Relaxed structures: HfZrAl3

In HfZrAl3, a fraction x of the Zr atoms was replaced by Sc. Every composition used one cell of 20 atoms with 4 of these sites, and the atoms and the lattice relaxed.

HfZrAl3 (C2), relaxed in r2SCAN (VASP):
{"group": "C2", "cell": {"a": 13.845, "b": 5.526, "c": 9.536, "beta": 90.01}, "sites": [["Al", "2a", 0, 0.364, 0], ["Al", "2b", 0, 0.8597, 0.5], ["Al", "4c", 0.115, 0.9915, 0.068], ["Al", "4c", 0.1153, 0.4917, 0.5692], ["Al", "4c", 0.1343, 0.7417, 0.3175], ["Al", "4c", 0.1352, 0.2415, 0.8196], ["Al", "4c", 0.25, 0.6116, 0.751], ["Hf", "4c", 0.0533, 0.7495, 0.8185], ["Hf", "4c", 0.1971, 0.4996, 0.0666], ["Zr", "4c", 0.0525, 0.2497, 0.3168], ["Zr", "4c", 0.1972, 0.9996, 0.5688]]}

HfZrAl3 (C2), relaxed in PBEsol (VASP):
{"group": "C2", "cell": {"a": 13.757, "b": 5.511, "c": 9.513, "beta": 90.02}, "sites": [["Al", "2a", 0, 0.3694, 0], ["Al", "2b", 0, 0.8666, 0.5], ["Al", "4c", 0.114, 0.9893, 0.0671], ["Al", "4c", 0.1141, 0.4895, 0.5677], ["Al", "4c", 0.1354, 0.7392, 0.3166], ["Al", "4c", 0.1363, 0.2396, 0.8182], ["Al", "4c", 0.2498, 0.1176, 0.2498], ["Hf", "4c", 0.0534, 0.749, 0.8164], ["Hf", "4c", 0.1972, 0.4987, 0.0647], ["Zr", "4c", 0.0524, 0.2486, 0.3148], ["Zr", "4c", 0.1972, 0.9988, 0.5667]]}

Hf4Zr3ScAl12 (P1), relaxed in PBEsol (VASP):
20
Lattice="5.5107 -0.0063 0.0024 -2.7633 6.8892 -0.0028 0.0042 -0.0022 9.5301" pbc="T T T"
Al -2.042 6.882 0.013
Hf 2.75 4.164 0.638
Al 0.051 5.324 0.645
Al 1.434 1.867 1.748
Hf 4.14 0.729 1.781
Al -0.651 3.446 2.359
Al 1.431 5.016 3.018
Hf -1.39 6.164 2.998
Al 0.065 1.581 4.118
Hf 2.772 2.697 4.116
Al 3.496 -0.001 4.757
Sc 0 4.17 5.383
Al 2.806 5.305 5.397
Zr 1.385 0.715 6.513
Al 4.189 1.868 6.505
Al 2.109 3.433 7.143
Al -1.321 5.018 7.804
Zr 1.39 6.156 7.782
Al 2.815 1.565 8.896
Zr 0.013 2.711 8.917

Hf2ZrScAl6 (C2), relaxed in PBEsol (VASP):
{"group": "C2", "cell": {"a": 13.787, "b": 5.516, "c": 9.541, "beta": 90.0}, "sites": [["Al", "2a", 0, 0.3669, 0], ["Al", "2b", 0, 0.8655, 0.5], ["Al", "4c", 0.1144, 0.9898, 0.0661], ["Al", "4c", 0.1147, 0.49, 0.5691], ["Al", "4c", 0.1356, 0.2385, 0.8175], ["Al", "4c", 0.1365, 0.7406, 0.3162], ["Al", "4c", 0.2492, 0.6181, 0.7526], ["Hf", "4c", 0.053, 0.748, 0.8184], ["Hf", "4c", 0.197, 0.5015, 0.0631], ["Sc", "4c", 0.0533, 0.2488, 0.3147], ["Zr", "4c", 0.1979, 0.9968, 0.5666]]}

Hf4ZrSc3Al12 (P1), relaxed in PBEsol (VASP):
20
Lattice="5.5214 0.0065 0.0026 -2.7526 6.8939 -0.0068 0.0045 -0.0076 9.5573" pbc="T T T"
Al -2.034 6.89 0.018
Hf 2.786 4.18 0.644
Al 0.068 5.319 0.658
Hf 4.136 0.75 1.794
Al 1.433 1.888 1.758
Al -0.662 3.46 2.404
Al 1.445 5.015 3.008
Hf -1.388 6.178 2.996
Al 0.065 1.586 4.137
Hf 2.77 2.706 4.148
Al 3.509 0.009 4.723
Sc 0.008 4.181 5.401
Al 2.831 5.318 5.401
Zr 1.419 0.716 6.508
Al 4.214 1.851 6.508
Al 2.151 3.428 7.155
Al -1.33 5.024 7.823
Sc 1.403 6.158 7.802
Al 2.813 1.554 8.927
Sc 0.014 2.717 8.937

HfScAl3 (C2), relaxed in PBEsol (VASP):
{"group": "C2", "cell": {"a": 13.802, "b": 5.525, "c": 9.579, "beta": 90.18}, "sites": [["Al", "2a", 0, 0.3732, 0], ["Al", "2b", 0, 0.8616, 0.5], ["Al", "4c", 0.1126, 0.9913, 0.0651], ["Al", "4c", 0.1143, 0.4906, 0.5698], ["Al", "4c", 0.1342, 0.2381, 0.8188], ["Al", "4c", 0.1355, 0.741, 0.3146], ["Al", "4c", 0.2491, 0.6145, 0.7571], ["Hf", "4c", 0.0535, 0.7474, 0.8167], ["Hf", "4c", 0.197, 0.5023, 0.0636], ["Sc", "4c", 0.0535, 0.2508, 0.3152], ["Sc", "4c", 0.1976, 0.995, 0.5693]]}
